Relaxed structures: TiAu

Films of TiAu with (100) faces were cut to different thicknesses. Each has the bulk's composition, and bare surfaces. The in-plane lattice was held at the bulk's, and all atoms relaxed.

TiAu (P4/nmm), relaxed in r2SCAN+SOC:
{"group": "P4/nmm", "origin": 2, "cell": {"a": 3.325, "c": 6.056}, "sites": [["Au", "2c", 0.25, 0.25, 0.3607], ["Ti", "2c", 0.25, 0.25, 0.863]]}

The (100) surface of TiAu (P4/nmm), 5.0 Å film, relaxed in r2SCAN:
6
Lattice="3.3254 0 0 0 6.0874 0 0 0 16.3054" pbc="T T F"
Au 0 2.096 6.467
Ti 0 5.373 6.666
Ti 1.663 0.87 8.153
Au 1.663 3.827 8.153
Ti 0 5.373 9.639
Au 0 2.096 9.838

The (100) surface of TiAu (P4/nmm), 5.0 Å film, relaxed in PBEsol:
6
Lattice="3.3054 0 0 0 6.014 0 0 0 16.3054" pbc="T T F"
Au 0 2.092 6.501
Ti 0 5.3 6.66
Ti 1.653 0.831 8.153
Au 1.653 3.782 8.153
Ti 0 5.3 9.645
Au 0 2.092 9.805

The (100) surface of TiAu (P4/nmm), 5.0 Å film, relaxed in r2SCAN+SOC:
6
Lattice="3.3251 0 0 0 6.0558 0 0 0 16.3054" pbc="T T F"
Au 0 2.091 6.484
Ti 0 5.336 6.657
Ti 1.663 0.863 8.153
Au 1.663 3.815 8.153
Ti 0 5.336 9.649
Au 0 2.091 9.821

The (100) surface of TiAu (P4/nmm), 6.6 Å film, relaxed in r2SCAN:
8
Lattice="3.3254 0 0 0 6.0874 0 0 0 17.9581" pbc="T T F"
Au 0 2.014 6.472
Ti 0 5.381 6.671
Au 1.663 3.814 7.988
Ti 1.663 0.893 8.212
Ti 0 5.195 9.746
Au 0 2.274 9.97
Ti 1.663 0.706 11.287
Au 1.663 4.073 11.486

The (100) surface of TiAu (P4/nmm), 6.6 Å film, relaxed in PBEsol:
8
Lattice="3.3054 0 0 0 6.014 0 0 0 17.9581" pbc="T T F"
Au 0 2.021 6.5
Ti 0 5.315 6.663
Au 1.653 3.776 8.02
Ti 1.653 0.866 8.212
Ti 0 5.148 9.746
Au 0 2.238 9.938
Ti 1.653 0.699 11.296
Au 1.653 3.993 11.458

The (100) surface of TiAu (P4/nmm), 6.6 Å film, relaxed in r2SCAN+SOC:
8
Lattice="3.3251 0 0 0 6.0558 0 0 0 17.9581" pbc="T T F"
Au 0 2.012 6.489
Ti 0 5.348 6.664
Au 1.663 3.802 7.985
Ti 1.663 0.892 8.211
Ti 0 5.164 9.747
Au 0 2.254 9.973
Ti 1.663 0.707 11.294
Au 1.663 4.044 11.469

The (100) surface of TiAu (P4/nmm), 8.3 Å film, relaxed in r2SCAN:
10
Lattice="3.3254 0 0 0 6.0874 0 0 0 19.6108" pbc="T T F"
Au 0 2.052 6.492
Ti 0 5.386 6.643
Au 1.663 3.863 8.01
Ti 1.663 0.854 8.187
Au 0 2.273 9.805
Ti 0 5.229 9.805
Ti 1.663 0.854 11.424
Au 1.663 3.863 11.601
Ti 0 5.386 12.967
Au 0 2.052 13.119

The (100) surface of TiAu (P4/nmm), 8.3 Å film, relaxed in PBEsol:
10
Lattice="3.3054 0 0 0 6.014 0 0 0 19.6108" pbc="T T F"
Au 0 2.054 6.525
Ti 0 5.318 6.641
Au 1.653 3.815 8.041
Ti 1.653 0.826 8.191
Au 0 2.234 9.805
Ti 0 5.165 9.805
Ti 1.653 0.826 11.419
Au 1.653 3.815 11.57
Ti 0 5.318 12.97
Au 0 2.054 13.085

The (100) surface of TiAu (P4/nmm), 8.3 Å film, relaxed in r2SCAN+SOC:
10
Lattice="3.3251 0 0 0 6.0558 0 0 0 19.6108" pbc="T T F"
Au 0 2.043 6.505
Ti 0 5.353 6.64
Au 1.663 3.844 8.004
Ti 1.663 0.853 8.189
Au 0 2.265 9.805
Ti 0 5.193 9.805
Ti 1.663 0.853 11.422
Au 1.663 3.844 11.607
Ti 0 5.353 12.97
Au 0 2.043 13.106

The (100) surface of TiAu (P4/nmm), 9.9 Å film, relaxed in r2SCAN:
12
Lattice="3.3254 0 0 0 6.0874 0 0 0 21.2635" pbc="T T F"
Au 0 2.035 6.473
Ti 0 5.36 6.643
Au 1.663 3.843 8.029
Ti 1.663 0.855 8.167
Au 0 2.211 9.831
Ti 0 5.246 9.786
Au 1.663 3.877 11.432
Ti 1.663 0.842 11.477
Ti 0 5.232 13.097
Au 0 2.244 13.235
Ti 1.663 0.727 14.621
Au 1.663 4.053 14.79

The (100) surface of TiAu (P4/nmm), 9.9 Å film, relaxed in PBEsol:
12
Lattice="3.3054 0 0 0 6.014 0 0 0 21.2635" pbc="T T F"
Au 0 2.043 6.512
Ti 0 5.301 6.649
Au 1.653 3.801 8.059
Ti 1.653 0.833 8.179
Au 0 2.188 9.83
Ti 0 5.185 9.79
Au 1.653 3.826 11.433
Ti 1.653 0.829 11.473
Ti 0 5.181 13.084
Au 0 2.213 13.204
Ti 1.653 0.713 14.615
Au 1.653 3.971 14.752

The (100) surface of TiAu (P4/nmm), 9.9 Å film, relaxed in r2SCAN+SOC:
12
Lattice="3.3251 0 0 0 6.0558 0 0 0 21.2635" pbc="T T F"
Au 0 2.029 6.491
Ti 0 5.329 6.638
Au 1.663 3.828 8.021
Ti 1.663 0.852 8.171
Au 0 2.203 9.83
Ti 0 5.211 9.788
Au 1.663 3.852 11.434
Ti 1.663 0.845 11.475
Ti 0 5.204 13.093
Au 0 2.227 13.243
Ti 1.663 0.727 14.625
Au 1.663 4.027 14.772
